Relaxed structures: MgO2

A uniaxial stress strained MgO2 along [001]. Positive strain is tensile. The atoms and the rest of the lattice relaxed, so that the only stress is the imposed one.

MgO2 (Pa-3), relaxed in AM05 (VASP):
{"group": "Pa-3", "cell": {"a": 4.848}, "sites": [["Mg", "4a", 0, 0, 0], ["O", "8c", 0.0884, 0.5884, 0.9116]]}

MgO2 (Pa-3), relaxed in WC (SIESTA):
{"group": "Pa-3", "cell": {"a": 4.869}, "sites": [["Mg", "4a", 0, 0, 0], ["O", "8c", 0.0888, 0.5888, 0.9112]]}

MgO2 (Pa-3), -3% uniaxial strain along [001], relaxed in HSE06 (our DFT code):
{"group": "Pbca", "cell": {"a": 4.689, "b": 4.867, "c": 4.872}, "sites": [["Mg", "4a", 0, 0, 0], ["O", "8c", 0.0854, 0.5884, 0.9117]]}

MgO2 (Pa-3), -3% uniaxial strain along [001], relaxed in PBEsol (our DFT code):
{"group": "Pbca", "cell": {"a": 4.696, "b": 4.874, "c": 4.879}, "sites": [["Mg", "4a", 0, 0, 0], ["O", "8c", 0.0864, 0.5897, 0.9103]]}

MgO2 (Pa-3), -3% uniaxial strain along [001], relaxed in r2SCAN (our DFT code):
{"group": "Pbca", "cell": {"a": 4.689, "b": 4.867, "c": 4.872}, "sites": [["Mg", "4a", 0, 0, 0], ["O", "8c", 0.0869, 0.5901, 0.9099]]}

MgO2 (Pa-3), -3% uniaxial strain along [001], relaxed in AM05 (VASP):
{"group": "Pbca", "cell": {"a": 4.703, "b": 4.882, "c": 4.887}, "sites": [["Mg", "4a", 0, 0, 0], ["O", "8c", 0.0865, 0.5896, 0.9103]]}

MgO2 (Pa-3), -3% uniaxial strain along [001], relaxed in WC (SIESTA):
{"group": "Pbca", "cell": {"a": 4.723, "b": 4.904, "c": 4.909}, "sites": [["Mg", "4a", 0, 0, 0], ["O", "8c", 0.0866, 0.5902, 0.9097]]}

MgO2 (Pa-3), -1.5% uniaxial strain along [001], relaxed in HSE06 (our DFT code):
{"group": "Pbca", "cell": {"a": 4.761, "b": 4.85, "c": 4.852}, "sites": [["Mg", "4a", 0, 0, 0], ["O", "8c", 0.0864, 0.5878, 0.9123]]}

MgO2 (Pa-3), -1.5% uniaxial strain along [001], relaxed in PBEsol (our DFT code):
{"group": "Pbca", "cell": {"a": 4.768, "b": 4.858, "c": 4.859}, "sites": [["Mg", "4a", 0, 0, 0], ["O", "8c", 0.0875, 0.589, 0.911]]}

MgO2 (Pa-3), -1.5% uniaxial strain along [001], relaxed in r2SCAN (our DFT code):
{"group": "Pbca", "cell": {"a": 4.762, "b": 4.851, "c": 4.852}, "sites": [["Mg", "4a", 0, 0, 0], ["O", "8c", 0.088, 0.5895, 0.9106]]}

MgO2 (Pa-3), -1.5% uniaxial strain along [001], relaxed in AM05 (VASP):
{"group": "Pbca", "cell": {"a": 4.776, "b": 4.865, "c": 4.866}, "sites": [["Mg", "4a", 0, 0, 0], ["O", "8c", 0.0876, 0.589, 0.9111]]}

MgO2 (Pa-3), -1.5% uniaxial strain along [001], relaxed in WC (SIESTA):
{"group": "Pbca", "cell": {"a": 4.796, "b": 4.886, "c": 4.888}, "sites": [["Mg", "4a", 0, 0, 0], ["O", "8c", 0.0879, 0.5895, 0.9105]]}

MgO2 (Pa-3), +1.5% uniaxial strain along [001], relaxed in HSE06 (our DFT code):
{"group": "Pbca", "cell": {"a": 4.817, "b": 4.818, "c": 4.906}, "sites": [["Mg", "4a", 0, 0, 0], ["O", "8c", 0.0866, 0.5868, 0.9124]]}

MgO2 (Pa-3), +1.5% uniaxial strain along [001], relaxed in PBEsol (our DFT code):
{"group": "Pbca", "cell": {"a": 4.824, "b": 4.825, "c": 4.913}, "sites": [["Mg", "4a", 0, 0, 0], ["O", "8c", 0.0878, 0.5879, 0.911]]}

MgO2 (Pa-3), +1.5% uniaxial strain along [001], relaxed in r2SCAN (our DFT code):
{"group": "Pbca", "cell": {"a": 4.818, "b": 4.819, "c": 4.907}, "sites": [["Mg", "4a", 0, 0, 0], ["O", "8c", 0.0882, 0.5884, 0.9106]]}

MgO2 (Pa-3), +1.5% uniaxial strain along [001], relaxed in AM05 (VASP):
{"group": "Pbca", "cell": {"a": 4.832, "b": 4.833, "c": 4.921}, "sites": [["Mg", "4a", 0, 0, 0], ["O", "8c", 0.0878, 0.5879, 0.9111]]}

MgO2 (Pa-3), +1.5% uniaxial strain along [001], relaxed in WC (SIESTA):
{"group": "Pbca", "cell": {"a": 4.852, "b": 4.853, "c": 4.942}, "sites": [["Mg", "4a", 0, 0, 0], ["O", "8c", 0.0881, 0.5883, 0.9104]]}

MgO2 (Pa-3), +3% uniaxial strain along [001], relaxed in HSE06 (our DFT code):
{"group": "Pbca", "cell": {"a": 4.801, "b": 4.804, "c": 4.979}, "sites": [["Mg", "4a", 0, 0, 0], ["O", "8c", 0.0861, 0.5865, 0.9121]]}

MgO2 (Pa-3), +3% uniaxial strain along [001], relaxed in PBEsol (our DFT code):
{"group": "Pbca", "cell": {"a": 4.808, "b": 4.811, "c": 4.986}, "sites": [["Mg", "4a", 0, 0, 0], ["O", "8c", 0.0872, 0.5875, 0.9107]]}

MgO2 (Pa-3), +3% uniaxial strain along [001], relaxed in r2SCAN (our DFT code):
{"group": "Pbca", "cell": {"a": 4.801, "b": 4.805, "c": 4.979}, "sites": [["Mg", "4a", 0, 0, 0], ["O", "8c", 0.0877, 0.588, 0.9102]]}

MgO2 (Pa-3), +3% uniaxial strain along [001], relaxed in AM05 (VASP):
{"group": "Pbca", "cell": {"a": 4.815, "b": 4.818, "c": 4.994}, "sites": [["Mg", "4a", 0, 0, 0], ["O", "8c", 0.0872, 0.5876, 0.9108]]}

MgO2 (Pa-3), +3% uniaxial strain along [001], relaxed in WC (SIESTA):
{"group": "Pbca", "cell": {"a": 4.835, "b": 4.839, "c": 5.015}, "sites": [["Mg", "4a", 0, 0, 0], ["O", "8c", 0.0875, 0.5878, 0.9098]]}

MgO2 (Pa-3), +3% uniaxial strain along [001], other dimensions held, relaxed in HSE06 (our DFT code):
{"group": "Pbca", "cell": {"a": 4.834, "b": 4.834, "c": 4.979}, "sites": [["Mg", "4a", 0, 0, 0], ["O", "8c", 0.0861, 0.5864, 0.9127]]}

MgO2 (Pa-3), +3% uniaxial strain along [001], other dimensions held, relaxed in PBEsol (our DFT code):
{"group": "Pbca", "cell": {"a": 4.841, "b": 4.841, "c": 4.986}, "sites": [["Mg", "4a", 0, 0, 0], ["O", "8c", 0.0872, 0.5874, 0.9113]]}

MgO2 (Pa-3), +3% uniaxial strain along [001], other dimensions held, relaxed in r2SCAN (our DFT code):
{"group": "Pbca", "cell": {"a": 4.834, "b": 4.834, "c": 4.979}, "sites": [["Mg", "4a", 0, 0, 0], ["O", "8c", 0.0877, 0.5879, 0.9108]]}

MgO2 (Pa-3), +3% uniaxial strain along [001], other dimensions held, relaxed in AM05 (VASP):
{"group": "Pbca", "cell": {"a": 4.848, "b": 4.848, "c": 4.994}, "sites": [["Mg", "4a", 0, 0, 0], ["O", "8c", 0.0873, 0.5875, 0.9113]]}

MgO2 (Pa-3), +3% uniaxial strain along [001], other dimensions held, relaxed in WC (SIESTA):
{"group": "Pbca", "cell": {"a": 4.869, "b": 4.869, "c": 5.015}, "sites": [["Mg", "4a", 0, 0, 0], ["O", "8c", 0.0875, 0.5877, 0.9105]]}
